Relaxed structures: BiSbTe3

Sheets with different numbers of (0001) layers were taken from layered BiSbTe3, stacked as in the bulk. Each sheet stands free in vacuum, and its atoms and in-plane lattice relaxed.

A sheet of BiSbTe3 (R-3m), 2 layers, relaxed in PBE+D3(BJ) (VASP):
10
Lattice="4.3075 0 0 -2.1537 3.7304 0 0 0 30.4815" pbc="T T F"
Te 0 2.487 6.451
Sb 0 0 8.13
Te 2.154 1.243 10.081
Bi 0 2.487 12.141
Te 0 0 13.927
Te 2.154 1.243 16.555
Bi 0 2.487 18.34
Te 0 0 20.4
Sb 2.154 1.243 22.351
Te 0 2.487 24.031
